Relaxed structures: Pt2CuAl3

In Pt2CuAl3, one Pt atom in 8 was replaced by Ni, Pd or Pb. All runs used one cell of 24 atoms, in which the atoms and the lattice relaxed.

Pt2CuAl3 (P-4m2), relaxed in r2SCAN (VASP):
{"group": "P-4m2", "cell": {"a": 4.133, "c": 5.887}, "sites": [["Al", "1a", 0, 0, 0], ["Al", "1b", 0.5, 0.5, 0], ["Al", "1c", 0.5, 0.5, 0.5], ["Cu", "1d", 0, 0, 0.5], ["Pt", "2g", 0, 0.5, 0.2432]]}

Pt2CuAl3 (P-4m2), relaxed in PBEsol (VASP):
{"group": "P-4m2", "cell": {"a": 4.125, "c": 5.873}, "sites": [["Al", "1a", 0, 0, 0], ["Al", "1b", 0.5, 0.5, 0], ["Al", "1c", 0.5, 0.5, 0.5], ["Cu", "1d", 0, 0, 0.5], ["Pt", "2g", 0, 0.5, 0.2439]]}

Pt2CuAl3 (P-4m2), relaxed in vdW-DF2 (VASP):
{"group": "P-4m2", "cell": {"a": 4.261, "c": 6.088}, "sites": [["Al", "1a", 0, 0, 0], ["Al", "1b", 0.5, 0.5, 0], ["Al", "1c", 0.5, 0.5, 0.5], ["Cu", "1d", 0, 0, 0.5], ["Pt", "2g", 0, 0.5, 0.237]]}

Ni substituting for Pt in Pt2CuAl3 (P-4m2), 1 in 8, relaxed in r2SCAN (VASP):
{"group": "Imm2", "cell": {"a": 8.197, "b": 8.255, "c": 11.679}, "sites": [["Al", "4c", 0.2364, 0.5, 0.7471], ["Al", "4c", 0.2431, 0.5, 0.5038], ["Al", "4c", 0.2489, 0, 0.4989], ["Al", "4c", 0.249, 0, 0.751], ["Al", "4d", 0, 0.2484, 0.0004], ["Al", "4d", 0, 0.2562, 0.5057], ["Cu", "4d", 0, 0.2506, 0.2497], ["Cu", "4d", 0, 0.2643, 0.7427], ["Ni", "2b", 0, 0.5, 0.6199], ["Pt", "2a", 0, 0, 0.124], ["Pt", "2a", 0, 0, 0.6232], ["Pt", "2b", 0, 0.5, 0.1216], ["Pt", "8e", 0.2498, 0.2504, 0.3783]]}

Ni substituting for Pt in Pt2CuAl3 (P-4m2), 1 in 8, relaxed in PBEsol (VASP):
{"group": "Imm2", "cell": {"a": 8.179, "b": 8.242, "c": 11.655}, "sites": [["Al", "4c", 0.2364, 0, 0.7471], ["Al", "4c", 0.2434, 0, 0.5036], ["Al", "4c", 0.2488, 0.5, 0.4988], ["Al", "4c", 0.2493, 0.5, 0.751], ["Al", "4d", 0, 0.2439, 0.5057], ["Al", "4d", 0, 0.2517, 0.0005], ["Cu", "4d", 0, 0.2363, 0.7429], ["Cu", "4d", 0, 0.2493, 0.2497], ["Ni", "2a", 0, 0, 0.62], ["Pt", "2a", 0, 0, 0.1218], ["Pt", "2b", 0, 0.5, 0.1245], ["Pt", "2b", 0, 0.5, 0.6236], ["Pt", "8e", 0.2498, 0.2496, 0.3779]]}

Ni substituting for Pt in Pt2CuAl3 (P-4m2), 1 in 8, relaxed in vdW-DF2 (VASP):
{"group": "Imm2", "cell": {"a": 8.453, "b": 8.504, "c": 12.083}, "sites": [["Al", "4c", 0.2364, 0, 0.2534], ["Al", "4c", 0.2419, 0, 0.4954], ["Al", "4c", 0.2486, 0.5, 0.5012], ["Al", "4c", 0.249, 0.5, 0.2491], ["Al", "4d", 0, 0.2431, 0.494], ["Al", "4d", 0, 0.2519, 0.9997], ["Cu", "4d", 0, 0.2326, 0.258], ["Cu", "4d", 0, 0.2494, 0.7501], ["Ni", "2a", 0, 0, 0.3832], ["Pt", "2a", 0, 0, 0.8817], ["Pt", "2b", 0, 0.5, 0.3794], ["Pt", "2b", 0, 0.5, 0.8795], ["Pt", "8e", 0.25, 0.2508, 0.1186]]}

Pd substituting for Pt in Pt2CuAl3 (P-4m2), 1 in 8, relaxed in r2SCAN (VASP):
{"group": "Imm2", "cell": {"a": 8.265, "b": 8.273, "c": 11.76}, "sites": [["Al", "4c", 0.2495, 0.5, 0.25], ["Al", "4c", 0.2497, 0, 0.2493], ["Al", "4d", 0, 0.2493, 0.4997], ["Al", "4d", 0, 0.2495, 0.7501], ["Al", "4d", 0, 0.2499, 0.2501], ["Al", "4d", 0, 0.2531, 0.0008], ["Cu", "4c", 0.2497, 0, 0.0005], ["Cu", "4c", 0.2498, 0, 0.4994], ["Pd", "2a", 0, 0, 0.8734], ["Pt", "2a", 0, 0, 0.3711], ["Pt", "2b", 0, 0.5, 0.3719], ["Pt", "2b", 0, 0.5, 0.8707], ["Pt", "8e", 0.2498, 0.2496, 0.6283]]}

Pd substituting for Pt in Pt2CuAl3 (P-4m2), 1 in 8, relaxed in PBEsol (VASP):
{"group": "Imm2", "cell": {"a": 8.25, "b": 8.254, "c": 11.733}, "sites": [["Al", "4c", 0.2498, 0.5, 0.2502], ["Al", "4c", 0.2498, 0, 0.2495], ["Al", "4d", 0, 0.2495, 0.4997], ["Al", "4d", 0, 0.2495, 0.7502], ["Al", "4d", 0, 0.2499, 0.2501], ["Al", "4d", 0, 0.2518, 0.0005], ["Cu", "4c", 0.2496, 0, 0.0002], ["Cu", "4c", 0.2499, 0, 0.4995], ["Pd", "2a", 0, 0, 0.8732], ["Pt", "2a", 0, 0, 0.3716], ["Pt", "2b", 0, 0.5, 0.3722], ["Pt", "2b", 0, 0.5, 0.8713], ["Pt", "8e", 0.2498, 0.2496, 0.628]]}

Pd substituting for Pt in Pt2CuAl3 (P-4m2), 1 in 8, relaxed in vdW-DF2 (VASP):
{"group": "Imm2", "cell": {"a": 8.512, "b": 8.534, "c": 12.171}, "sites": [["Al", "4c", 0.2496, 0.5, 0.7499], ["Al", "4c", 0.2498, 0, 0.7491], ["Al", "4d", 0, 0.2493, 0.2505], ["Al", "4d", 0, 0.2493, 0.9995], ["Al", "4d", 0, 0.25, 0.7503], ["Al", "4d", 0, 0.253, 0.5007], ["Cu", "4c", 0.2487, 0, 0.5004], ["Cu", "4c", 0.2497, 0, 0.9996], ["Pd", "2a", 0, 0, 0.3701], ["Pt", "2a", 0, 0, 0.8679], ["Pt", "2b", 0, 0.5, 0.3677], ["Pt", "2b", 0, 0.5, 0.8689], ["Pt", "8e", 0.2498, 0.2495, 0.1314]]}

Pb substituting for Pt in Pt2CuAl3 (P-4m2), 1 in 8, relaxed in r2SCAN (VASP):
{"group": "Imm2", "cell": {"a": 8.188, "b": 8.507, "c": 12.02}, "sites": [["Al", "4c", 0.2341, 0, 0.7679], ["Al", "4c", 0.2481, 0.5, 0.7561], ["Al", "4d", 0, 0.203, 0.9879], ["Al", "4d", 0, 0.24, 0.2542], ["Al", "4d", 0, 0.253, 0.5063], ["Al", "4d", 0, 0.2532, 0.7478], ["Cu", "4c", 0.2126, 0, 0.484], ["Cu", "4c", 0.2463, 0.5, 0.5003], ["Pb", "2b", 0, 0.5, 0.097], ["Pt", "2a", 0, 0, 0.1365], ["Pt", "2a", 0, 0, 0.6362], ["Pt", "2b", 0, 0.5, 0.6326], ["Pt", "8e", 0.2483, 0.2513, 0.3721]]}

Pb substituting for Pt in Pt2CuAl3 (P-4m2), 1 in 8, relaxed in PBEsol (VASP):
{"group": "Imm2", "cell": {"a": 8.075, "b": 8.534, "c": 12.069}, "sites": [["Al", "4c", 0.2378, 0, 0.7698], ["Al", "4c", 0.2488, 0.5, 0.7591], ["Al", "4d", 0, 0.1971, 0.9875], ["Al", "4d", 0, 0.2443, 0.2503], ["Al", "4d", 0, 0.2528, 0.7482], ["Al", "4d", 0, 0.2543, 0.5092], ["Cu", "4c", 0.202, 0, 0.4808], ["Cu", "4c", 0.2438, 0.5, 0.4997], ["Pb", "2b", 0, 0.5, 0.0874], ["Pt", "2a", 0, 0, 0.1377], ["Pt", "2a", 0, 0, 0.6391], ["Pt", "2b", 0, 0.5, 0.6348], ["Pt", "8e", 0.2467, 0.2513, 0.3729]]}

Pb substituting for Pt in Pt2CuAl3 (P-4m2), 1 in 8, relaxed in vdW-DF2 (VASP):
{"group": "Imm2", "cell": {"a": 8.067, "b": 8.872, "c": 12.898}, "sites": [["Al", "4c", 0.2399, 0.5, 0.2752], ["Al", "4c", 0.2482, 0.5, 0.7643], ["Al", "4d", 0, 0.2392, 0.0141], ["Al", "4d", 0, 0.2467, 0.2478], ["Al", "4d", 0, 0.2559, 0.7445], ["Al", "4d", 0, 0.3061, 0.4876], ["Cu", "4c", 0.1696, 0.5, 0.9735], ["Cu", "4c", 0.2379, 0, 0.9952], ["Pb", "2a", 0, 0, 0.5861], ["Pt", "2a", 0, 0, 0.1426], ["Pt", "2b", 0, 0.5, 0.1494], ["Pt", "2b", 0, 0.5, 0.6382], ["Pt", "8e", 0.2445, 0.2487, 0.8699]]}
